Relaxed structures: Hf3Zr4TiN8

The amount of C in Hf3Zr4TiN8 was varied, by putting it in place of one N atom (site 2 of 8) in cells of 48 and 16 atoms. In each cell the atoms and the lattice relaxed.

Hf3Zr4TiN8 (P3m1), relaxed in PBEsol:
{"group": "P3m1", "cell": {"a": 3.122, "c": 21.519}, "sites": [["Hf", "1b", "1/3", "2/3", 0.059], ["Hf", "1c", "2/3", "1/3", 0.4389], ["Hf", "1c", "2/3", "1/3", 0.9331], ["N", "1a", 0, 0, 0.1212], ["N", "1a", 0, 0, 0.2489], ["N", "1a", 0, 0, 0.3765], ["N", "1a", 0, 0, 0.501], ["N", "1a", 0, 0, 0.6286], ["N", "1a", 0, 0, 0.7558], ["N", "1a", 0, 0, 0.8717], ["N", "1a", 0, 0, 0.9964], ["Ti", "1b", "1/3", "2/3", 0.8131], ["Zr", "1b", "1/3", "2/3", 0.3125], ["Zr", "1b", "1/3", "2/3", 0.5653], ["Zr", "1c", "2/3", "1/3", 0.1854], ["Zr", "1c", "2/3", "1/3", 0.6925]]}

Hf3Zr4TiN8 (P3m1), relaxed in r2SCAN+SOC:
{"group": "P3m1", "cell": {"a": 3.141, "c": 21.684}, "sites": [["Hf", "1b", "1/3", "2/3", 0.059], ["Hf", "1c", "2/3", "1/3", 0.4388], ["Hf", "1c", "2/3", "1/3", 0.9334], ["N", "1a", 0, 0, 0.121], ["N", "1a", 0, 0, 0.2488], ["N", "1a", 0, 0, 0.3767], ["N", "1a", 0, 0, 0.5006], ["N", "1a", 0, 0, 0.6285], ["N", "1a", 0, 0, 0.7557], ["N", "1a", 0, 0, 0.8722], ["N", "1a", 0, 0, 0.9966], ["Ti", "1b", "1/3", "2/3", 0.8132], ["Zr", "1b", "1/3", "2/3", 0.3125], ["Zr", "1b", "1/3", "2/3", 0.5652], ["Zr", "1c", "2/3", "1/3", 0.1853], ["Zr", "1c", "2/3", "1/3", 0.6924]]}

Hf3Zr4TiN8 (P3m1), relaxed in HISS:
{"group": "P3m1", "cell": {"a": 3.129, "c": 21.493}, "sites": [["Hf", "1b", "1/3", "2/3", 0.0592], ["Hf", "1c", "2/3", "1/3", 0.4388], ["Hf", "1c", "2/3", "1/3", 0.9331], ["N", "1a", 0, 0, 0.1216], ["N", "1a", 0, 0, 0.249], ["N", "1a", 0, 0, 0.3764], ["N", "1a", 0, 0, 0.5011], ["N", "1a", 0, 0, 0.6286], ["N", "1a", 0, 0, 0.7554], ["N", "1a", 0, 0, 0.8716], ["N", "1a", 0, 0, 0.9965], ["Ti", "1b", "1/3", "2/3", 0.8129], ["Zr", "1b", "1/3", "2/3", 0.3125], ["Zr", "1b", "1/3", "2/3", 0.5654], ["Zr", "1c", "2/3", "1/3", 0.1856], ["Zr", "1c", "2/3", "1/3", 0.6923]]}

Hf3Zr4TiN8 (P3m1), relaxed in HSE06:
{"group": "P3m1", "cell": {"a": 3.135, "c": 21.546}, "sites": [["Hf", "1b", "1/3", "2/3", 0.0593], ["Hf", "1c", "2/3", "1/3", 0.4388], ["Hf", "1c", "2/3", "1/3", 0.9331], ["N", "1a", 0, 0, 0.1216], ["N", "1a", 0, 0, 0.249], ["N", "1a", 0, 0, 0.3764], ["N", "1a", 0, 0, 0.5011], ["N", "1a", 0, 0, 0.6285], ["N", "1a", 0, 0, 0.7554], ["N", "1a", 0, 0, 0.8715], ["N", "1a", 0, 0, 0.9965], ["Ti", "1b", "1/3", "2/3", 0.8128], ["Zr", "1b", "1/3", "2/3", 0.3125], ["Zr", "1b", "1/3", "2/3", 0.5654], ["Zr", "1c", "2/3", "1/3", 0.1857], ["Zr", "1c", "2/3", "1/3", 0.6922]]}

C substituting for N (site 2 of 8) in Hf3Zr4TiN8 (P3m1), 4.17% C, relaxed in r2SCAN:
{"group": "P31m", "cell": {"a": 5.449, "c": 21.703}, "sites": [["C", "1a", 0, 0, 0.1214], ["Hf", "3c", 0, 0.334, 0.0598], ["Hf", "3c", 0, 0.6666, 0.4386], ["Hf", "3c", 0, 0.6668, 0.933], ["N", "1a", 0, 0, 0.25], ["N", "1a", 0, 0, 0.3772], ["N", "1a", 0, 0, 0.5008], ["N", "1a", 0, 0, 0.6285], ["N", "1a", 0, 0, 0.7553], ["N", "1a", 0, 0, 0.8715], ["N", "1a", 0, 0, 0.9953], ["N", "2b", "1/3", "2/3", 0.121], ["N", "2b", "1/3", "2/3", 0.2494], ["N", "2b", "1/3", "2/3", 0.377], ["N", "2b", "1/3", "2/3", 0.5009], ["N", "2b", "1/3", "2/3", 0.6285], ["N", "2b", "1/3", "2/3", 0.7554], ["N", "2b", "1/3", "2/3", 0.8718], ["N", "2b", "1/3", "2/3", 0.9959], ["Ti", "3c", 0, 0.3332, 0.8135], ["Zr", "3c", 0, 0.3332, 0.3129], ["Zr", "3c", 0, 0.3333, 0.5656], ["Zr", "3c", 0, 0.6661, 0.1847], ["Zr", "3c", 0, 0.6666, 0.6921]]}

C substituting for N (site 2 of 8) in Hf3Zr4TiN8 (P3m1), 4.17% C, relaxed in PBEsol:
{"group": "P31m", "cell": {"a": 5.416, "c": 21.524}, "sites": [["C", "1a", 0, 0, 0.1216], ["Hf", "3c", 0, 0.3342, 0.0596], ["Hf", "3c", 0, 0.6666, 0.4388], ["Hf", "3c", 0, 0.6669, 0.9329], ["N", "1a", 0, 0, 0.25], ["N", "1a", 0, 0, 0.377], ["N", "1a", 0, 0, 0.5012], ["N", "1a", 0, 0, 0.6286], ["N", "1a", 0, 0, 0.7554], ["N", "1a", 0, 0, 0.871], ["N", "1a", 0, 0, 0.9954], ["N", "2b", "1/3", "2/3", 0.1212], ["N", "2b", "1/3", "2/3", 0.2495], ["N", "2b", "1/3", "2/3", 0.3768], ["N", "2b", "1/3", "2/3", 0.5012], ["N", "2b", "1/3", "2/3", 0.6286], ["N", "2b", "1/3", "2/3", 0.7555], ["N", "2b", "1/3", "2/3", 0.8713], ["N", "2b", "1/3", "2/3", 0.9957], ["Ti", "3c", 0, 0.3332, 0.8133], ["Zr", "3c", 0, 0.3331, 0.3127], ["Zr", "3c", 0, "1/3", 0.5655], ["Zr", "3c", 0, 0.6659, 0.1849], ["Zr", "3c", 0, 0.6666, 0.6923]]}

C substituting for N (site 2 of 8) in Hf3Zr4TiN8 (P3m1), 4.17% C, relaxed in r2SCAN+SOC:
{"group": "P31m", "cell": {"a": 5.448, "c": 21.7}, "sites": [["C", "1a", 0, 0, 0.1213], ["Hf", "3c", 0, 0.334, 0.0598], ["Hf", "3c", 0, 0.6666, 0.4386], ["Hf", "3c", 0, 0.6668, 0.9331], ["N", "1a", 0, 0, 0.25], ["N", "1a", 0, 0, 0.3772], ["N", "1a", 0, 0, 0.5008], ["N", "1a", 0, 0, 0.6285], ["N", "1a", 0, 0, 0.7553], ["N", "1a", 0, 0, 0.8716], ["N", "1a", 0, 0, 0.9953], ["N", "2b", "1/3", "2/3", 0.121], ["N", "2b", "1/3", "2/3", 0.2494], ["N", "2b", "1/3", "2/3", 0.377], ["N", "2b", "1/3", "2/3", 0.5008], ["N", "2b", "1/3", "2/3", 0.6285], ["N", "2b", "1/3", "2/3", 0.7554], ["N", "2b", "1/3", "2/3", 0.8719], ["N", "2b", "1/3", "2/3", 0.9959], ["Ti", "3c", 0, 0.3332, 0.8135], ["Zr", "3c", 0, 0.3332, 0.3128], ["Zr", "3c", 0, 0.3333, 0.5655], ["Zr", "3c", 0, 0.6661, 0.1846], ["Zr", "3c", 0, 0.6666, 0.6922]]}

C substituting for N (site 2 of 8) in Hf3Zr4TiN8 (P3m1), 4.17% C, relaxed in HISS:
{"group": "P31m", "cell": {"a": 5.425, "c": 21.526}, "sites": [["C", "1a", 0, 0, 0.1219], ["Hf", "3c", 0, 0.3338, 0.06], ["Hf", "3c", 0, 0.6667, 0.4387], ["Hf", "3c", 0, 0.6669, 0.9327], ["N", "1a", 0, 0, 0.2503], ["N", "1a", 0, 0, 0.3771], ["N", "1a", 0, 0, 0.5012], ["N", "1a", 0, 0, 0.6286], ["N", "1a", 0, 0, 0.755], ["N", "1a", 0, 0, 0.871], ["N", "1a", 0, 0, 0.9951], ["N", "2b", "1/3", "2/3", 0.1215], ["N", "2b", "1/3", "2/3", 0.2496], ["N", "2b", "1/3", "2/3", 0.3768], ["N", "2b", "1/3", "2/3", 0.5012], ["N", "2b", "1/3", "2/3", 0.6286], ["N", "2b", "1/3", "2/3", 0.7551], ["N", "2b", "1/3", "2/3", 0.8713], ["N", "2b", "1/3", "2/3", 0.9957], ["Ti", "3c", 0, 0.3332, 0.8132], ["Zr", "3c", 0, 0.3331, 0.3129], ["Zr", "3c", 0, 0.3333, 0.5658], ["Zr", "3c", 0, 0.6663, 0.1848], ["Zr", "3c", 0, 0.6667, 0.692]]}

C substituting for N (site 2 of 8) in Hf3Zr4TiN8 (P3m1), 4.17% C, relaxed in HSE06:
{"group": "P31m", "cell": {"a": 5.435, "c": 21.576}, "sites": [["C", "1a", 0, 0, 0.122], ["Hf", "3c", 0, 0.3339, 0.0601], ["Hf", "3c", 0, 0.6666, 0.4386], ["Hf", "3c", 0, 0.6669, 0.9327], ["N", "1a", 0, 0, 0.2503], ["N", "1a", 0, 0, 0.377], ["N", "1a", 0, 0, 0.5013], ["N", "1a", 0, 0, 0.6285], ["N", "1a", 0, 0, 0.755], ["N", "1a", 0, 0, 0.8709], ["N", "1a", 0, 0, 0.9952], ["N", "2b", "1/3", "2/3", 0.1216], ["N", "2b", "1/3", "2/3", 0.2496], ["N", "2b", "1/3", "2/3", 0.3768], ["N", "2b", "1/3", "2/3", 0.5013], ["N", "2b", "1/3", "2/3", 0.6286], ["N", "2b", "1/3", "2/3", 0.7551], ["N", "2b", "1/3", "2/3", 0.8712], ["N", "2b", "1/3", "2/3", 0.9957], ["Ti", "3c", 0, 0.3332, 0.8132], ["Zr", "3c", 0, 0.3331, 0.3129], ["Zr", "3c", 0, 0.3333, 0.5658], ["Zr", "3c", 0, 0.6661, 0.1849], ["Zr", "3c", 0, 0.6666, 0.6919]]}

C substituting for N (site 2 of 8) in Hf3Zr4TiN8 (P3m1), 12.5% C, relaxed in r2SCAN:
16
Lattice="3.1547 0 0 -1.5773 2.732 0 0 0 21.7448" pbc="T T T"
Hf 0 1.821 1.313
C 0 0 2.639
Zr 1.577 0.911 4.003
N 0 0 5.476
Zr 0 1.821 6.819
N 0 0 8.221
Hf 1.577 0.911 9.542
N 0 0 10.903
Zr 0 1.821 12.306
N 0 0 13.665
Zr 1.577 0.911 15.041
N 0 0 16.409
Ti 0 1.821 17.684
N 0 0 18.932
Hf 1.577 0.911 20.274
N 0 0 21.604

C substituting for N (site 2 of 8) in Hf3Zr4TiN8 (P3m1), 12.5% C, relaxed in PBEsol:
16
Lattice="3.1349 0 0 -1.5674 2.7149 0 0 0 21.5628" pbc="T T T"
Hf 0 1.81 1.294
C 0 0 2.62
Zr 1.567 0.905 3.979
N 0 0 5.428
Zr 0 1.81 6.757
N 0 0 8.148
Hf 1.567 0.905 9.468
N 0 0 10.817
Zr 0 1.81 12.2
N 0 0 13.552
Zr 1.567 0.905 14.921
N 0 0 16.276
Ti 0 1.81 17.529
N 0 0 18.764
Hf 1.567 0.905 20.104
N 0 0 21.426

C substituting for N (site 2 of 8) in Hf3Zr4TiN8 (P3m1), 12.5% C, relaxed in r2SCAN+SOC:
16
Lattice="3.1537 0 0 -1.5768 2.7312 0 0 0 21.742" pbc="T T T"
Hf 0 1.821 1.312
C 0 0 2.637
Zr 1.577 0.91 4.002
N 0 0 5.475
Zr 0 1.821 6.817
N 0 0 8.22
Hf 1.577 0.91 9.541
N 0 0 10.9
Zr 0 1.821 12.303
N 0 0 13.663
Zr 1.577 0.91 15.04
N 0 0 16.408
Ti 0 1.821 17.682
N 0 0 18.931
Hf 1.577 0.91 20.272
N 0 0 21.602

C substituting for N (site 2 of 8) in Hf3Zr4TiN8 (P3m1), 12.5% C, relaxed in HISS:
16
Lattice="3.1396 0 0 -1.5698 2.719 0 0 0 21.5865" pbc="T T T"
Hf 0 1.813 1.312
C 0 0 2.629
Zr 1.57 0.906 3.975
N 0 0 5.446
Zr 0 1.813 6.778
N 0 0 8.16
Hf 1.57 0.906 9.47
N 0 0 10.833
Zr 0 1.813 12.229
N 0 0 13.568
Zr 1.57 0.906 14.923
N 0 0 16.281
Ti 0 1.813 17.556
N 0 0 18.779
Hf 1.57 0.906 20.11
N 0 0 21.437

C substituting for N (site 2 of 8) in Hf3Zr4TiN8 (P3m1), 12.5% C, relaxed in HSE06:
16
Lattice="3.1461 0 0 -1.573 2.7246 0 0 0 21.6301" pbc="T T T"
Hf 0 1.816 1.313
C 0 0 2.637
Zr 1.573 0.908 3.987
N 0 0 5.456
Zr 0 1.816 6.789
N 0 0 8.175
Hf 1.573 0.908 9.489
N 0 0 10.855
Zr 0 1.816 12.252
N 0 0 13.594
Zr 1.573 0.908 14.953
N 0 0 16.315
Ti 0 1.816 17.59
N 0 0 18.816
Hf 1.573 0.908 20.153
N 0 0 21.483
